Crystal record: Sr5MgO6 (C2/m)

This crystal was modelled from Sr5CaO6 (C2/m) by replacing Ca by Mg.

r2SCAN: meta-GGA DFT (our DFT code), gave the structure
HSE06: hybrid DFT (Quantum ESPRESSO), at the r2SCAN geometry
PBEsol: plane-wave DFT (our DFT code), relaxed for itself

Computing times, on virtual CPUs of a shared AMD EPYC server
Method | k-points | One run
r2SCAN (our DFT code) | 5×5×4 | 64 s on 1 CPU
PBEsol (our DFT code) | 5×5×4 | 23 s on 1 CPU
mBJ (VASP) | 5×5×4 | not given
HLE17 (VASP) | 5×5×4 | not given
Hartree-Fock (VASP) | 3×3×2 | not given
HSE06 (Quantum ESPRESSO) | 3×3×2 | not given
One run is the wall time to compute the 12-atom cell from scratch, at fixed geometry with those k-points, plus any analysis of its bands, orbitals and charges, which differs between methods.

The HSE06 k-mesh misses a band edge, which was reached by a step of 0.30 eV along the r2SCAN bands.

data_Sr5MgO6
_symmetry_space_group_name_H-M 'C2/m'
_symmetry_Int_Tables_number 12
_cell_length_a 6.165
_cell_length_b 10.695
_cell_length_c 6.138
_cell_angle_alpha 90
_cell_angle_beta 109.47
_cell_angle_gamma 90
loop_
_atom_site_label
_atom_site_fract_x
_atom_site_fract_y
_atom_site_fract_z
O1 0.7304 0 0.2661
O2 0.2637 0.1559 0.2602
Mg1 0 0.5 0.5
Sr1 0 0 0
Sr2 0 0.3366 0
Sr3 0 0.1673 0.5

Property | Method and value
Band gap (eV) | r2SCAN gives 3.93, HSE06 gives 4.90, PBEsol gives 3.34
Formation energy (eV/atom) | r2SCAN gives −2.856, PBEsol gives −2.697
Volume per atom (Å³) | r2SCAN gives 15.90, PBEsol gives 15.62
Bulk modulus (GPa) | PBEsol gives 97
Long-wavelength refractive index | PBEsol gives 1.97
Shear modulus (GPa) | PBEsol gives 57

In r2SCAN the gap is indirect; the valence edge is mainly O p; the conduction edge is mainly Sr d. Hartree-Fock typically makes a semiconductor's gap 5.9 eV too wide. Hartree-Fock in the program VASP disagrees on the band gap, giving 13.03 eV.

At 0 K, PBEsol finds it unstable, with imaginary vibration at the zone centre (down to 71i cm⁻¹).